Relaxed structures: C12H10Cl2ZnN2O4

A uniaxial stress strained C12H10Cl2ZnN2O4 along [100]. Positive strain is tensile. The atoms and the rest of the lattice relaxed, so that the only stress is the imposed one.

C12H10Cl2ZnN2O4 (P-1), relaxed in HSE06+D3 (VASP):
{"group": "P-1", "cell": {"a": 3.609, "b": 6.588, "c": 14.017, "alpha": 100.29, "beta": 95.92, "gamma": 92.09}, "sites": [["C", "2i", 0.1833, 0.8703, 0.103], ["C", "2i", 0.3135, 0.7676, 0.1842], ["C", "2i", 0.3294, 0.8792, 0.2785], ["C", "2i", 0.4177, 0.5639, 0.1704], ["C", "2i", 0.4714, 0.3983, 0.6564], ["C", "2i", 0.4749, 0.5199, 0.7482], ["Cl", "2i", 0.016, 0.7916, 0.5563], ["H", "2i", 0.1151, 0.8457, 0.9639], ["H", "2i", 0.2514, 0.0379, 0.2918], ["H", "2i", 0.3872, 0.4591, 0.5912], ["H", "2i", 0.391, 0.6772, 0.7544], ["H", "2i", 0.4122, 0.4743, 0.0976], ["N", "2i", 0.4367, 0.7986, 0.3564], ["O", "2i", 0.0451, 0.0404, 0.1174], ["O", "2i", 0.2221, 0.768, 0.0158], ["Zn", "1f", 0.5, 0, 0.5]]}

C12H10Cl2ZnN2O4 (P-1), -3% uniaxial strain along [100], relaxed in HSE06+D3 (VASP):
{"group": "P-1", "cell": {"a": 3.495, "b": 6.666, "c": 14.097, "alpha": 100.75, "beta": 96.36, "gamma": 91.27}, "sites": [["C", "2i", 0.1846, 0.8713, 0.1028], ["C", "2i", 0.313, 0.7688, 0.1837], ["C", "2i", 0.3302, 0.8801, 0.2777], ["C", "2i", 0.4136, 0.5653, 0.1699], ["C", "2i", 0.48, 0.3973, 0.6575], ["C", "2i", 0.4838, 0.5187, 0.7489], ["Cl", "2i", 0.0226, 0.7906, 0.5557], ["H", "2i", 0.116, 0.8459, 0.9641], ["H", "2i", 0.2566, 0.0388, 0.2911], ["H", "2i", 0.4008, 0.4584, 0.5925], ["H", "2i", 0.4041, 0.6759, 0.7554], ["H", "2i", 0.4077, 0.476, 0.0973], ["N", "2i", 0.4333, 0.7992, 0.3554], ["O", "2i", 0.0458, 0.0417, 0.1171], ["O", "2i", 0.2239, 0.7685, 0.016], ["Zn", "1f", 0.5, 0, 0.5]]}

C12H10Cl2ZnN2O4 (P-1), -3% uniaxial strain along [100], relaxed in rVV10 (our DFT code):
{"group": "P-1", "cell": {"a": 3.488, "b": 6.593, "c": 14.151, "alpha": 100.69, "beta": 95.28, "gamma": 92.94}, "sites": [["C", "2i", 0.1855, 0.8684, 0.1033], ["C", "2i", 0.3148, 0.7645, 0.1835], ["C", "2i", 0.3326, 0.8776, 0.278], ["C", "2i", 0.4163, 0.5584, 0.169], ["C", "2i", 0.4761, 0.4043, 0.658], ["C", "2i", 0.479, 0.5264, 0.7501], ["Cl", "2i", 0.0089, 0.7825, 0.557], ["H", "2i", 0.1157, 0.8437, 0.9645], ["H", "2i", 0.2599, 0.0384, 0.2921], ["H", "2i", 0.3963, 0.466, 0.5932], ["H", "2i", 0.3981, 0.6854, 0.7572], ["H", "2i", 0.4095, 0.4681, 0.0961], ["N", "2i", 0.4365, 0.7956, 0.3557], ["O", "2i", 0.0457, 0.0404, 0.1182], ["O", "2i", 0.2251, 0.7634, 0.0151], ["Zn", "1f", 0.5, 0, 0.5]]}

C12H10Cl2ZnN2O4 (P-1), -1.5% uniaxial strain along [100], relaxed in HSE06+D3 (VASP):
{"group": "P-1", "cell": {"a": 3.55, "b": 6.631, "c": 14.05, "alpha": 100.64, "beta": 95.99, "gamma": 91.55}, "sites": [["C", "2i", 0.1849, 0.8714, 0.1028], ["C", "2i", 0.3147, 0.7687, 0.1837], ["C", "2i", 0.3321, 0.8804, 0.2781], ["C", "2i", 0.416, 0.5649, 0.1698], ["C", "2i", 0.4746, 0.3975, 0.6573], ["C", "2i", 0.4786, 0.5192, 0.7491], ["Cl", "2i", 0.0195, 0.7906, 0.5557], ["H", "2i", 0.115, 0.8456, 0.9639], ["H", "2i", 0.2569, 0.0393, 0.2916], ["H", "2i", 0.3935, 0.4585, 0.5922], ["H", "2i", 0.3974, 0.6766, 0.7556], ["H", "2i", 0.4095, 0.4753, 0.0969], ["N", "2i", 0.437, 0.7994, 0.3558], ["O", "2i", 0.0471, 0.042, 0.1173], ["O", "2i", 0.2232, 0.7682, 0.0157], ["Zn", "1f", 0.5, 0, 0.5]]}

C12H10Cl2ZnN2O4 (P-1), -1.5% uniaxial strain along [100], relaxed in r2SCAN+D3(BJ) (our DFT code):
{"group": "P-1", "cell": {"a": 3.498, "b": 6.577, "c": 14.029, "alpha": 100.16, "beta": 95.61, "gamma": 92.8}, "sites": [["C", "2i", 0.1865, 0.8712, 0.1035], ["C", "2i", 0.3162, 0.7684, 0.1847], ["C", "2i", 0.3323, 0.8808, 0.2789], ["C", "2i", 0.4186, 0.5638, 0.1714], ["C", "2i", 0.4771, 0.3988, 0.6553], ["C", "2i", 0.4783, 0.5205, 0.747], ["Cl", "2i", 0.013, 0.7878, 0.5565], ["H", "2i", 0.1168, 0.8465, 0.9652], ["H", "2i", 0.2585, 0.0403, 0.292], ["H", "2i", 0.3964, 0.6782, 0.753], ["H", "2i", 0.3986, 0.46, 0.59], ["H", "2i", 0.4132, 0.4741, 0.0987], ["N", "2i", 0.4347, 0.7995, 0.3573], ["O", "2i", 0.047, 0.0414, 0.1174], ["O", "2i", 0.2269, 0.7677, 0.0164], ["Zn", "1f", 0.5, 0, 0.5]]}

C12H10Cl2ZnN2O4 (P-1), +1.5% uniaxial strain along [100], relaxed in HSE06+D3 (VASP):
{"group": "P-1", "cell": {"a": 3.659, "b": 6.564, "c": 13.97, "alpha": 100.36, "beta": 95.68, "gamma": 92.17}, "sites": [["C", "2i", 0.186, 0.8708, 0.1029], ["C", "2i", 0.317, 0.7681, 0.1841], ["C", "2i", 0.3338, 0.8804, 0.2788], ["C", "2i", 0.4225, 0.564, 0.17], ["C", "2i", 0.4665, 0.3981, 0.6564], ["C", "2i", 0.4702, 0.5201, 0.7485], ["Cl", "2i", 0.0152, 0.7912, 0.5563], ["H", "2i", 0.1128, 0.8451, 0.9636], ["H", "2i", 0.2553, 0.0394, 0.2922], ["H", "2i", 0.3827, 0.459, 0.5911], ["H", "2i", 0.3858, 0.6776, 0.7551], ["H", "2i", 0.4166, 0.474, 0.0968], ["N", "2i", 0.4408, 0.7992, 0.3568], ["O", "2i", 0.0483, 0.0413, 0.1176], ["O", "2i", 0.2216, 0.7676, 0.0153], ["Zn", "1f", 0.5, 0, 0.5]]}

C12H10Cl2ZnN2O4 (P-1), +1.5% uniaxial strain along [100], relaxed in rVV10 (our DFT code):
{"group": "P-1", "cell": {"a": 3.652, "b": 6.487, "c": 14.025, "alpha": 99.99, "beta": 94.47, "gamma": 94.1}, "sites": [["C", "2i", 0.1882, 0.8683, 0.1033], ["C", "2i", 0.3209, 0.7646, 0.1838], ["C", "2i", 0.3369, 0.8777, 0.2787], ["C", "2i", 0.4271, 0.5582, 0.1692], ["C", "2i", 0.4625, 0.4044, 0.6568], ["C", "2i", 0.4642, 0.5265, 0.7494], ["Cl", "2i", 0.0001, 0.7833, 0.5577], ["H", "2i", 0.1137, 0.844, 0.9639], ["H", "2i", 0.2588, 0.0383, 0.2928], ["H", "2i", 0.3783, 0.4659, 0.5918], ["H", "2i", 0.3788, 0.6854, 0.7564], ["H", "2i", 0.4216, 0.4675, 0.096], ["N", "2i", 0.4439, 0.7958, 0.3568], ["O", "2i", 0.0504, 0.0401, 0.1187], ["O", "2i", 0.2242, 0.7638, 0.0145], ["Zn", "1f", 0.5, 0, 0.5]]}

C12H10Cl2ZnN2O4 (P-1), +1.5% uniaxial strain along [100], relaxed in r2SCAN+D3(BJ) (our DFT code):
{"group": "P-1", "cell": {"a": 3.606, "b": 6.515, "c": 13.975, "alpha": 99.89, "beta": 95.38, "gamma": 93.28}, "sites": [["C", "2i", 0.1871, 0.871, 0.1036], ["C", "2i", 0.3187, 0.7682, 0.1851], ["C", "2i", 0.3325, 0.8806, 0.2796], ["C", "2i", 0.4241, 0.5634, 0.1716], ["C", "2i", 0.4695, 0.5208, 0.7465], ["C", "2i", 0.4701, 0.3991, 0.6546], ["Cl", "2i", 0.0102, 0.7887, 0.5565], ["H", "2i", 0.1157, 0.8464, 0.965], ["H", "2i", 0.2547, 0.04, 0.2926], ["H", "2i", 0.384, 0.6784, 0.7525], ["H", "2i", 0.3884, 0.4602, 0.5892], ["H", "2i", 0.42, 0.4735, 0.0988], ["N", "2i", 0.4379, 0.7995, 0.3581], ["O", "2i", 0.0478, 0.0409, 0.1178], ["O", "2i", 0.2261, 0.7677, 0.0162], ["Zn", "1f", 0.5, 0, 0.5]]}

C12H10Cl2ZnN2O4 (P-1), +3% uniaxial strain along [100], relaxed in HSE06+D3 (VASP):
{"group": "P-1", "cell": {"a": 3.713, "b": 6.536, "c": 13.935, "alpha": 100.1, "beta": 95.41, "gamma": 92.46}, "sites": [["C", "2i", 0.1854, 0.8705, 0.1029], ["C", "2i", 0.318, 0.768, 0.1841], ["C", "2i", 0.3336, 0.88, 0.2789], ["C", "2i", 0.4241, 0.564, 0.1701], ["C", "2i", 0.4633, 0.3979, 0.6561], ["C", "2i", 0.4664, 0.5197, 0.7483], ["Cl", "2i", 0.0136, 0.792, 0.5563], ["H", "2i", 0.1123, 0.8453, 0.9633], ["H", "2i", 0.2536, 0.0387, 0.2925], ["H", "2i", 0.3774, 0.4586, 0.5908], ["H", "2i", 0.3805, 0.677, 0.7547], ["H", "2i", 0.4184, 0.4739, 0.0969], ["N", "2i", 0.4424, 0.7993, 0.357], ["O", "2i", 0.0492, 0.0408, 0.1179], ["O", "2i", 0.2201, 0.7677, 0.015], ["Zn", "1f", 0.5, 0, 0.5]]}

C12H10Cl2ZnN2O4 (P-1), +3% uniaxial strain along [100], relaxed in rVV10 (our DFT code):
{"group": "P-1", "cell": {"a": 3.707, "b": 6.458, "c": 13.979, "alpha": 99.7, "beta": 94.23, "gamma": 94.4}, "sites": [["C", "2i", 0.1881, 0.8678, 0.1033], ["C", "2i", 0.3219, 0.7641, 0.184], ["C", "2i", 0.3376, 0.8775, 0.279], ["C", "2i", 0.4294, 0.5579, 0.1696], ["C", "2i", 0.459, 0.4042, 0.6561], ["C", "2i", 0.4606, 0.5265, 0.7488], ["Cl", "2i", 0.0014, 0.2162, 0.4418], ["H", "2i", 0.1124, 0.8439, 0.9637], ["H", "2i", 0.2579, 0.0378, 0.2929], ["H", "2i", 0.3732, 0.4655, 0.591], ["H", "2i", 0.3737, 0.6852, 0.7556], ["H", "2i", 0.4241, 0.467, 0.0963], ["N", "2i", 0.4454, 0.7958, 0.3573], ["O", "2i", 0.051, 0.0394, 0.1188], ["O", "2i", 0.2228, 0.7636, 0.0142], ["Zn", "1f", 0.5, 0, 0.5]]}

C12H10Cl2ZnN2O4 (P-1), +3% uniaxial strain along [100], relaxed in r2SCAN+D3(BJ) (our DFT code):
{"group": "P-1", "cell": {"a": 3.66, "b": 6.493, "c": 13.94, "alpha": 99.66, "beta": 95.39, "gamma": 93.45}, "sites": [["C", "2i", 0.1874, 0.8708, 0.1038], ["C", "2i", 0.3194, 0.7681, 0.1854], ["C", "2i", 0.3331, 0.8808, 0.2799], ["C", "2i", 0.426, 0.5633, 0.1722], ["C", "2i", 0.4675, 0.5207, 0.7456], ["C", "2i", 0.4684, 0.3989, 0.6536], ["Cl", "2i", 0.0102, 0.7892, 0.5571], ["H", "2i", 0.1155, 0.8466, 0.9649], ["H", "2i", 0.2547, 0.0402, 0.2928], ["H", "2i", 0.3813, 0.6782, 0.7513], ["H", "2i", 0.3863, 0.46, 0.588], ["H", "2i", 0.4223, 0.4734, 0.0993], ["N", "2i", 0.4387, 0.7997, 0.3588], ["O", "2i", 0.0487, 0.0406, 0.1179], ["O", "2i", 0.2257, 0.7677, 0.0162], ["Zn", "1f", 0.5, 0, 0.5]]}

C12H10Cl2ZnN2O4 (P-1), +3% uniaxial strain along [100], other dimensions held, relaxed in HSE06+D3 (VASP):
{"group": "P-1", "cell": {"a": 3.716, "b": 6.597, "c": 14.042, "alpha": 100.51, "beta": 96.35, "gamma": 92.02}, "sites": [["C", "2i", 0.1837, 0.8719, 0.1034], ["C", "2i", 0.3146, 0.7701, 0.1845], ["C", "2i", 0.3294, 0.881, 0.279], ["C", "2i", 0.4204, 0.5672, 0.1704], ["C", "2i", 0.47, 0.3954, 0.6564], ["C", "2i", 0.4722, 0.5164, 0.7484], ["Cl", "2i", 0.0201, 0.7937, 0.5555], ["H", "2i", 0.1145, 0.8463, 0.9643], ["H", "2i", 0.2501, 0.0389, 0.2927], ["H", "2i", 0.3858, 0.4561, 0.5914], ["H", "2i", 0.3874, 0.6729, 0.7548], ["H", "2i", 0.416, 0.478, 0.0975], ["N", "2i", 0.4369, 0.8006, 0.3568], ["O", "2i", 0.0464, 0.041, 0.1177], ["O", "2i", 0.2212, 0.7696, 0.0161], ["Zn", "1f", 0.5, 0, 0.5]]}

C12H10Cl2ZnN2O4 (P-1), +3% uniaxial strain along [100], other dimensions held, relaxed in rVV10 (our DFT code):
{"group": "P-1", "cell": {"a": 3.708, "b": 6.518, "c": 14.1, "alpha": 100.4, "beta": 95.39, "gamma": 93.73}, "sites": [["C", "2i", 0.1863, 0.8689, 0.1037], ["C", "2i", 0.319, 0.7657, 0.1842], ["C", "2i", 0.3323, 0.8782, 0.2791], ["C", "2i", 0.4278, 0.5609, 0.1696], ["C", "2i", 0.4641, 0.5235, 0.7493], ["C", "2i", 0.4649, 0.4023, 0.6568], ["Cl", "2i", 0.007, 0.7859, 0.5572], ["H", "2i", 0.1138, 0.8437, 0.9646], ["H", "2i", 0.2522, 0.0377, 0.2934], ["H", "2i", 0.3768, 0.6813, 0.7563], ["H", "2i", 0.3807, 0.4635, 0.592], ["H", "2i", 0.425, 0.4708, 0.0964], ["N", "2i", 0.4392, 0.7966, 0.357], ["O", "2i", 0.049, 0.0397, 0.1187], ["O", "2i", 0.2222, 0.764, 0.0151], ["Zn", "1f", 0.5, 0, 0.5]]}
